Relaxed structures: Cu2CoO3

Films of Cu2CoO3 with (100) faces were cut to different thicknesses. Each has the bulk's composition, and bare surfaces. The in-plane lattice was held at the bulk's, and all atoms relaxed.

Cu2CoO3 (Pmmn), spin-polarized, not the ground state, relaxed in PBE:
{"group": "Pmmn", "origin": 2, "cell": {"a": 3.78, "b": 9.579, "c": 3.689}, "sites": [["Co", "2a", 0.25, 0.25, 0.2248], ["Cu", "4e", 0.25, 0.5869, 0.3006], ["O", "2b", 0.25, 0.75, 0.9867], ["O", "4e", 0.25, 0.0935, 0.5563]]}

The (100) surface of Cu2CoO3 (Pmmn), 3.8 Å film, spin-polarized, not the ground state, relaxed in PBE:
12
Lattice="9.5786 0 0 0 3.6873 0 0 0 14.8904" pbc="T T F"
O 3.217 2.28 6.09
O 6.361 2.28 6.09
Cu 1.666 3.04 6.556
Cu 7.912 3.04 6.556
O 0 0.146 6.652
Co 4.789 2.662 6.669
Co 0 1.026 8.222
O 4.789 3.541 8.238
Cu 3.123 0.647 8.334
Cu 6.456 0.647 8.334
O 1.572 1.408 8.8
O 8.007 1.408 8.8

The (100) surface of Cu2CoO3 (Pmmn), 5.7 Å film, spin-polarized, not the ground state, relaxed in PBE:
18
Lattice="9.5786 0 0 0 3.6873 0 0 0 16.7808" pbc="T T F"
O 3.226 2.202 6.029
O 6.353 2.202 6.029
Co 4.789 2.565 6.624
Cu 1.629 2.763 6.624
Cu 7.949 2.763 6.624
O 0 3.654 6.692
Co 0 0.605 8.39
Cu 3.186 0.669 8.39
Cu 6.393 0.669 8.39
O 1.582 1.634 8.39
O 7.996 1.634 8.39
O 4.789 3.324 8.39
O 0 3.654 10.088
Co 4.789 2.565 10.157
Cu 1.629 2.763 10.157
Cu 7.949 2.763 10.157
O 3.226 2.202 10.752
O 6.353 2.202 10.752

The (100) surface of Cu2CoO3 (Pmmn), 7.6 Å film, spin-polarized, not the ground state, relaxed in PBE:
24
Lattice="9.5786 0 0 0 3.6873 0 0 0 18.6712" pbc="T T F"
O 3.206 1.978 6.386
O 6.372 1.978 6.386
Cu 1.595 2.863 6.543
Cu 7.983 2.863 6.543
O 0 0.093 6.663
Co 4.789 2.748 6.73
O 4.789 0.124 8.328
Cu 3.178 1.228 8.281
Cu 6.401 1.228 8.281
Co 0 0.689 8.441
O 1.41 1.946 8.497
O 8.169 1.946 8.497
O 3.379 1.741 10.174
O 6.199 1.741 10.174
Co 4.789 2.998 10.23
O 0 3.563 10.344
Cu 1.611 2.459 10.39
Cu 7.967 2.459 10.39
Co 0 0.939 11.941
O 4.789 3.595 12.008
Cu 3.194 0.824 12.128
Cu 6.385 0.824 12.128
O 1.583 1.71 12.285
O 7.995 1.71 12.285
